Relaxed structures: Mg7In2

Films of Mg7In2 with (11-20) faces were cut to different thicknesses. Each has the bulk's composition, and bare surfaces. Indices refer to the conventional cell of the ordered crystal (P-31m). On the cubic axes of the simpler crystal in which Mg and In aren't told apart, (11-20) is of the type {211}. The in-plane lattice was held at the bulk's, and all atoms relaxed.

Mg7In2 (P-31m), relaxed in PBEsol (VASP):
{"group": "P-31m", "cell": {"a": 5.51, "c": 7.756}, "sites": [["In", "2c", "1/3", "2/3", 0], ["Mg", "1a", 0, 0, 0], ["Mg", "6k", 0, 0.3344, 0.333]]}

The (11-20) surface of Mg7In2 (P-31m), 5.5 Å film, relaxed in r2SCAN (VASP):
18
Lattice="7.7448 0 0 0 9.5655 0 0 0 17.597" pbc="T T F"
Mg 1.934 0 7.137
Mg 1.991 3.169 7.055
Mg 1.991 6.397 7.055
In 7.276 1.716 7.367
In 7.276 7.849 7.367
Mg 7.369 4.783 7.716
Mg 4.945 0 7.935
Mg 4.846 3.183 7.92
Mg 4.846 6.382 7.92
Mg 2.899 1.6 9.677
Mg 2.8 4.783 9.662
Mg 2.899 7.966 9.677
Mg 0.376 0 9.881
In 0.469 3.066 10.23
In 0.469 6.499 10.23
Mg 5.753 1.614 10.542
Mg 5.811 4.783 10.46
Mg 5.753 7.951 10.542

The (11-20) surface of Mg7In2 (P-31m), 5.5 Å film, relaxed in PBEsol (VASP):
18
Lattice="7.756 0 0 0 9.543 0 0 0 17.597" pbc="T T F"
Mg 1.945 0 7.123
Mg 1.993 3.169 7.051
Mg 1.993 6.374 7.051
In 7.285 1.691 7.405
In 7.285 7.852 7.405
Mg 7.359 4.771 7.681
Mg 4.925 0 7.89
Mg 4.842 3.176 7.9
Mg 4.842 6.367 7.9
Mg 2.914 1.596 9.697
Mg 2.831 4.771 9.707
Mg 2.914 7.947 9.697
Mg 0.397 0 9.916
In 0.471 3.081 10.192
In 0.471 6.462 10.192
Mg 5.763 1.602 10.546
Mg 5.811 4.771 10.475
Mg 5.763 7.941 10.546

The (11-20) surface of Mg7In2 (P-31m), 8.3 Å film, relaxed in r2SCAN (VASP):
27
Lattice="7.7448 0 0 0 9.5655 0 0 0 20.3518" pbc="T T F"
Mg 1.448 0 7.224
Mg 1.508 3.143 7.184
Mg 1.508 6.423 7.184
In 6.769 1.667 7.467
In 6.769 7.899 7.467
Mg 6.847 4.783 7.72
Mg 4.384 0 7.927
Mg 4.345 3.185 7.977
Mg 4.345 6.381 7.977
Mg 2.408 4.783 9.744
Mg 2.473 1.585 9.757
Mg 2.473 7.981 9.757
Mg 0 0 10.176
In 0 3.083 10.176
In 0 6.482 10.176
Mg 5.272 1.585 10.595
Mg 5.336 4.783 10.607
Mg 5.272 7.981 10.595
Mg 3.361 0 12.424
Mg 3.4 3.185 12.375
Mg 3.4 6.381 12.375
Mg 0.898 4.783 12.632
In 0.976 1.667 12.884
In 0.976 7.899 12.884
Mg 6.296 0 13.128
Mg 6.237 3.143 13.168
Mg 6.237 6.423 13.168

The (11-20) surface of Mg7In2 (P-31m), 8.3 Å film, relaxed in PBEsol (VASP):
27
Lattice="7.756 0 0 0 9.543 0 0 0 20.3518" pbc="T T F"
Mg 1.473 0 7.192
Mg 1.525 3.137 7.151
Mg 1.525 6.406 7.151
In 6.799 1.653 7.513
In 6.799 7.89 7.513
Mg 6.866 4.771 7.705
Mg 4.389 0 7.91
Mg 4.356 3.18 7.957
Mg 4.356 6.363 7.957
Mg 2.418 4.771 9.746
Mg 2.476 1.585 9.755
Mg 2.476 7.958 9.755
Mg 0 0 10.176
In 0 3.084 10.176
In 0 6.459 10.176
Mg 5.28 1.585 10.597
Mg 5.338 4.771 10.605
Mg 5.28 7.958 10.597
Mg 3.367 0 12.442
Mg 3.4 3.18 12.394
Mg 3.4 6.363 12.394
Mg 0.89 4.771 12.647
In 0.957 1.653 12.839
In 0.957 7.89 12.839
Mg 6.283 0 13.16
Mg 6.231 3.137 13.201
Mg 6.231 6.406 13.201

The (11-20) surface of Mg7In2 (P-31m), 11.0 Å film, relaxed in r2SCAN (VASP):
36
Lattice="7.7448 0 0 0 9.5655 0 0 0 23.1065" pbc="T T F"
Mg 2.115 3.193 6.728
Mg 2.115 6.373 6.728
Mg 2.01 0 6.809
In 7.355 1.68 7.391
In 7.355 7.885 7.391
Mg 7.392 4.783 7.497
Mg 4.953 0 8.21
Mg 4.91 3.178 8.242
Mg 4.91 6.388 8.242
Mg 2.489 1.597 9.371
Mg 2.464 4.783 9.379
Mg 2.489 7.968 9.371
Mg 7.685 0 10.101
In 7.725 3.159 10.197
In 7.725 6.407 10.197
Mg 5.147 1.594 11.014
Mg 5.198 4.783 10.979
Mg 5.147 7.972 11.014
Mg 2.547 0 12.127
Mg 2.598 3.189 12.093
Mg 2.598 6.377 12.093
In 0.02 1.624 12.91
In 0.02 7.942 12.91
Mg 0.06 4.783 13.005
Mg 5.281 0 13.727
Mg 5.255 3.185 13.736
Mg 5.255 6.38 13.736
Mg 2.835 1.605 14.865
Mg 2.792 4.783 14.897
Mg 2.835 7.961 14.865
Mg 0.352 0 15.609
In 0.39 3.103 15.715
In 0.39 6.463 15.715
Mg 5.735 4.783 16.298
Mg 5.63 1.59 16.379
Mg 5.63 7.976 16.379

The (11-20) surface of Mg7In2 (P-31m), 11.0 Å film, relaxed in PBEsol (VASP):
36
Lattice="7.756 0 0 0 9.543 0 0 0 23.1065" pbc="T T F"
Mg 2.14 3.182 6.72
Mg 2.14 6.361 6.72
Mg 2.052 0 6.785
In 7.392 1.661 7.433
In 7.392 7.882 7.433
Mg 7.417 4.771 7.49
Mg 4.966 0 8.202
Mg 4.924 3.175 8.223
Mg 4.924 6.368 8.223
Mg 2.493 1.593 9.374
Mg 2.469 4.771 9.385
Mg 2.493 7.949 9.374
Mg 7.699 0 10.126
In 7.736 3.157 10.201
In 7.736 6.386 10.201
Mg 5.155 1.593 11.004
Mg 5.203 4.771 10.976
Mg 5.155 7.95 11.004
Mg 2.553 0 12.13
Mg 2.601 3.178 12.103
Mg 2.601 6.364 12.103
In 0.02 1.614 12.905
In 0.02 7.928 12.905
Mg 0.057 4.771 12.981
Mg 5.287 0 13.722
Mg 5.263 3.178 13.733
Mg 5.263 6.365 13.733
Mg 2.832 1.597 14.884
Mg 2.79 4.771 14.904
Mg 2.832 7.946 14.884
Mg 0.339 0 15.617
In 0.364 3.11 15.673
In 0.364 6.433 15.673
Mg 5.704 4.771 16.321
Mg 5.616 1.59 16.386
Mg 5.616 7.953 16.386
